Relaxed structures: ZrS2

Films of ZrS2 with (001) faces were cut to different thicknesses. Each has the bulk's composition, and bare surfaces. The in-plane lattice was held at the bulk's, and all atoms relaxed.

The (001) surface of ZrS2 (P21/c), 6.2 Å film, relaxed in PBEsol:
12
Lattice="6.0453 0 0 0 6.3418 0 0 0 18.6245" pbc="T T F"
S 5.671 6.278 6.525
S 1.933 1.893 7.623
S 2.064 4.871 7.672
Zr 3.803 0.279 7.804
S 5.013 2.353 8.724
Zr 0.702 0.18 9.037
Zr 2.792 3.35 9.587
S 4.527 5.524 9.9
Zr 5.736 3.45 10.821
S 1.431 1.7 10.953
S 1.562 5.064 11.001
S 3.869 3.107 12.1

The (001) surface of ZrS2 (P21/c), 9.3 Å film, relaxed in PBEsol:
18
Lattice="6.0453 0 0 0 6.3418 0 0 0 21.7346" pbc="T T F"
S 5.699 0.552 6.51
Zr 3.587 6.191 7.277
S 1.71 4.657 7.684
S 2.366 1.816 7.776
Zr 0.556 0.316 8.937
S 4.338 5.654 9.448
S 5.282 2.48 9.568
Zr 2.984 3.483 9.68
S 1.081 4.895 10.834
S 1.903 1.447 10.901
Zr 0.001 2.859 12.055
S 3.747 3.861 12.167
S 4.692 0.688 12.287
Zr 2.428 6.026 12.798
S 0.619 4.526 13.959
S 1.275 1.685 14.051
Zr 5.443 0.151 14.458
S 3.33 5.79 15.224

The (001) surface of ZrS2 (P21/c), 12.4 Å film, relaxed in PBEsol:
24
Lattice="6.0453 0 0 0 6.3418 0 0 0 24.8447" pbc="T T F"
S 5.688 0.531 6.557
Zr 3.58 6.193 7.345
S 1.702 4.656 7.703
S 2.336 1.814 7.796
Zr 0.544 0.308 8.986
S 4.307 5.667 9.533
S 5.244 2.437 9.65
Zr 2.944 3.48 9.697
S 1.91 1.442 10.916
S 1.043 4.879 10.861
Zr 6.005 2.797 12.104
S 3.741 3.846 12.172
S 4.779 0.675 12.672
Zr 2.515 5.968 12.74
S 0.564 4.613 13.929
S 1.431 1.708 13.983
Zr 5.575 0.31 15.148
S 3.275 5.608 15.195
S 4.212 2.496 15.312
Zr 1.93 3.478 15.859
S 0.138 4.985 17.049
S 0.772 1.485 17.141
Zr 4.94 3.022 17.5
S 2.831 3.702 18.287

The (001) surface of ZrS2 (P21/c), 15.6 Å film, relaxed in PBEsol:
30
Lattice="6.0453 0 0 0 6.3418 0 0 0 27.9548" pbc="T T F"
S 5.688 0.552 6.575
Zr 3.578 6.222 7.366
S 1.705 4.682 7.721
S 2.333 1.842 7.815
Zr 0.54 0.333 9.003
S 4.303 5.697 9.557
S 5.237 2.453 9.678
Zr 2.945 3.507 9.718
S 1.91 1.463 10.93
S 1.028 4.896 10.87
Zr 6.015 2.809 12.132
S 3.747 3.887 12.194
Zr 2.474 5.976 12.75
S 4.722 0.764 12.773
S 1.439 1.714 14.003
S 0.525 4.628 13.952
Zr 5.536 0.366 15.205
S 3.287 5.578 15.182
S 4.263 2.455 15.761
Zr 1.994 3.533 15.823
S 0.054 4.878 17.024
S 0.936 1.446 17.085
Zr 5.064 2.835 18.237
S 2.772 3.889 18.277
S 3.707 0.645 18.398
Zr 1.424 6.009 18.951
S 5.676 4.5 20.14
S 0.259 1.66 20.234
Zr 4.431 0.12 20.589
S 2.321 5.789 21.38
